Relaxed structures: Pd4Au3

Films of Pd4Au3 with (010) faces were cut to different thicknesses. Each has the bulk's composition, and bare surfaces. The in-plane lattice was held at the bulk's, and all atoms relaxed.

Pd4Au3 (Immm), relaxed in r2SCAN:
{"group": "Immm", "cell": {"a": 2.82, "b": 3.987, "c": 19.915}, "sites": [["Au", "2a", 0, 0, 0], ["Au", "4i", 0, 0, 0.1443], ["Pd", "4i", 0, 0, 0.2848], ["Pd", "4i", 0, 0, 0.428]]}

Pd4Au3 (Immm), relaxed in PBEsol:
{"group": "Immm", "cell": {"a": 2.798, "b": 3.946, "c": 19.72}, "sites": [["Au", "2a", 0, 0, 0], ["Au", "4i", 0, 0, 0.1442], ["Pd", "4i", 0, 0, 0.2849], ["Pd", "4i", 0, 0, 0.4281]]}

The (010) surface of Pd4Au3 (Immm), 3.9 Å film, relaxed in r2SCAN:
14
Lattice="19.9154 0 0 0 2.8202 0 0 0 14.9733" pbc="T T F"
Au 7.09 1.41 6.433
Au 9.958 1.41 6.413
Au 12.825 1.41 6.433
Pd 1.42 1.41 6.598
Pd 4.26 1.41 6.571
Pd 15.656 1.41 6.571
Pd 18.495 1.41 6.598
Pd 5.698 0 8.402
Pd 8.537 0 8.375
Pd 11.378 0 8.375
Pd 14.217 0 8.402
Au 2.868 0 8.54
Au 17.048 0 8.54
Au 0 0 8.56

The (010) surface of Pd4Au3 (Immm), 3.9 Å film, relaxed in PBEsol:
14
Lattice="19.7202 0 0 0 2.7982 0 0 0 14.9733" pbc="T T F"
Au 7.024 1.399 6.422
Au 9.86 1.399 6.4
Au 12.696 1.399 6.422
Pd 1.405 1.399 6.626
Pd 4.207 1.399 6.595
Pd 15.513 1.399 6.595
Pd 18.315 1.399 6.626
Pd 8.455 0 8.347
Pd 11.265 0 8.347
Pd 5.653 0 8.378
Pd 14.067 0 8.378
Au 0 0 8.573
Au 2.836 0 8.551
Au 16.884 0 8.551

The (010) surface of Pd4Au3 (Immm), 5.9 Å film, relaxed in r2SCAN:
21
Lattice="19.9154 0 0 0 2.8202 0 0 0 16.9466" pbc="T T F"
Pd 1.414 1.41 6.479
Pd 4.231 1.41 6.517
Au 7.047 1.41 6.514
Au 9.958 1.41 6.52
Au 12.868 1.41 6.514
Pd 15.685 1.41 6.517
Pd 18.501 1.41 6.479
Au 0 0 8.473
Au 2.814 0 8.473
Pd 5.607 0 8.473
Pd 8.503 0 8.473
Pd 11.412 0 8.473
Pd 14.308 0 8.473
Au 17.102 0 8.473
Pd 4.231 1.41 10.429
Au 7.047 1.41 10.433
Au 9.958 1.41 10.426
Au 12.868 1.41 10.433
Pd 15.685 1.41 10.429
Pd 1.414 1.41 10.467
Pd 18.501 1.41 10.467

The (010) surface of Pd4Au3 (Immm), 5.9 Å film, relaxed in PBEsol:
21
Lattice="19.7202 0 0 0 2.7982 0 0 0 16.9466" pbc="T T F"
Pd 1.402 1.399 6.504
Pd 4.197 1.399 6.542
Au 6.989 1.399 6.53
Au 9.86 1.399 6.531
Au 12.732 1.399 6.53
Pd 15.523 1.399 6.542
Pd 18.318 1.399 6.504
Au 0 0 8.473
Au 2.792 0 8.473
Pd 5.566 0 8.473
Pd 8.428 0 8.473
Pd 11.292 0 8.473
Pd 14.154 0 8.473
Au 16.929 0 8.473
Pd 1.402 1.399 10.442
Pd 4.197 1.399 10.405
Au 6.989 1.399 10.416
Au 9.86 1.399 10.416
Au 12.732 1.399 10.416
Pd 15.523 1.399 10.405
Pd 18.318 1.399 10.442

The (010) surface of Pd4Au3 (Immm), 7.9 Å film, relaxed in r2SCAN:
28
Lattice="19.9154 0 0 0 2.8202 0 0 0 18.9199" pbc="T T F"
Au 7.038 1.41 6.441
Au 9.958 1.41 6.406
Au 12.878 1.41 6.441
Pd 4.224 1.41 6.534
Pd 15.691 1.41 6.534
Pd 1.412 1.41 6.556
Pd 18.504 1.41 6.556
Pd 5.647 0 8.446
Pd 8.522 0 8.373
Pd 11.394 0 8.373
Pd 14.268 0 8.446
Au 0 0 8.544
Au 2.846 0 8.526
Au 17.069 0 8.526
Au 7.112 1.41 10.394
Au 9.958 1.41 10.376
Au 12.804 1.41 10.394
Pd 1.436 1.41 10.547
Pd 4.311 1.41 10.474
Pd 15.605 1.41 10.474
Pd 18.48 1.41 10.547
Pd 5.733 0 12.386
Pd 8.546 0 12.364
Pd 11.369 0 12.364
Pd 14.182 0 12.386
Au 0 0 12.514
Au 2.92 0 12.479
Au 16.995 0 12.479

The (010) surface of Pd4Au3 (Immm), 7.9 Å film, relaxed in PBEsol:
28
Lattice="19.7202 0 0 0 2.7982 0 0 0 18.9199" pbc="T T F"
Au 9.86 1.399 6.428
Au 6.977 1.399 6.467
Au 12.743 1.399 6.467
Pd 1.399 1.399 6.59
Pd 4.186 1.399 6.571
Pd 15.534 1.399 6.571
Pd 18.321 1.399 6.59
Pd 8.442 0 8.381
Pd 11.278 0 8.381
Au 2.817 0 8.538
Pd 5.597 0 8.453
Pd 14.124 0 8.453
Au 16.903 0 8.538
Au 0 0 8.554
Au 7.043 1.399 10.381
Au 9.86 1.399 10.366
Au 12.677 1.399 10.381
Pd 1.418 1.399 10.538
Pd 4.263 1.399 10.467
Pd 15.457 1.399 10.467
Pd 18.302 1.399 10.538
Pd 5.674 0 12.349
Pd 8.461 0 12.33
Pd 11.259 0 12.33
Pd 14.046 0 12.349
Au 0 0 12.492
Au 2.883 0 12.453
Au 16.838 0 12.453

The (010) surface of Pd4Au3 (Immm), 9.9 Å film, relaxed in r2SCAN:
35
Lattice="19.9154 0 0 0 2.8202 0 0 0 20.8933" pbc="T T F"
Pd 1.431 1.41 6.478
Pd 4.268 1.41 6.502
Au 7.073 1.41 6.472
Au 9.958 1.41 6.471
Au 12.843 1.41 6.472
Pd 15.647 1.41 6.502
Pd 18.484 1.41 6.478
Au 0 0 8.445
Pd 8.522 0 8.447
Pd 11.393 0 8.447
Au 2.857 0 8.457
Pd 5.659 0 8.458
Pd 14.256 0 8.458
Au 17.058 0 8.457
Pd 1.424 1.41 10.447
Pd 4.278 1.41 10.447
Au 7.083 1.41 10.447
Au 9.958 1.41 10.447
Au 12.833 1.41 10.447
Pd 15.637 1.41 10.447
Pd 18.491 1.41 10.447
Au 0 0 12.448
Au 2.857 0 12.437
Pd 5.659 0 12.436
Pd 8.522 0 12.447
Pd 11.393 0 12.447
Pd 14.256 0 12.436
Au 17.058 0 12.437
Pd 1.431 1.41 14.415
Pd 4.268 1.41 14.392
Au 7.073 1.41 14.421
Au 9.958 1.41 14.423
Au 12.843 1.41 14.421
Pd 15.647 1.41 14.392
Pd 18.484 1.41 14.415

The (010) surface of Pd4Au3 (Immm), 9.9 Å film, relaxed in PBEsol:
35
Lattice="19.7202 0 0 0 2.7982 0 0 0 20.8933" pbc="T T F"
Pd 1.421 1.399 6.521
Au 7.009 1.399 6.508
Au 9.86 1.399 6.5
Au 12.712 1.399 6.508
Pd 18.299 1.399 6.521
Pd 4.229 1.399 6.551
Pd 15.491 1.399 6.551
Au 0 0 8.465
Au 2.827 0 8.481
Pd 5.611 0 8.476
Pd 8.444 0 8.463
Pd 11.277 0 8.463
Pd 14.109 0 8.476
Au 16.893 0 8.481
Pd 1.411 1.399 10.447
Pd 4.24 1.399 10.447
Au 7.019 1.399 10.447
Au 9.86 1.399 10.447
Au 12.701 1.399 10.447
Pd 15.48 1.399 10.447
Pd 18.309 1.399 10.447
Au 0 0 12.429
Au 2.827 0 12.413
Pd 5.611 0 12.417
Pd 8.444 0 12.431
Pd 11.277 0 12.431
Pd 14.109 0 12.417
Au 16.893 0 12.413
Pd 4.229 1.399 14.342
Pd 15.491 1.399 14.342
Pd 1.421 1.399 14.372
Au 7.009 1.399 14.385
Au 9.86 1.399 14.393
Au 12.712 1.399 14.385
Pd 18.299 1.399 14.372
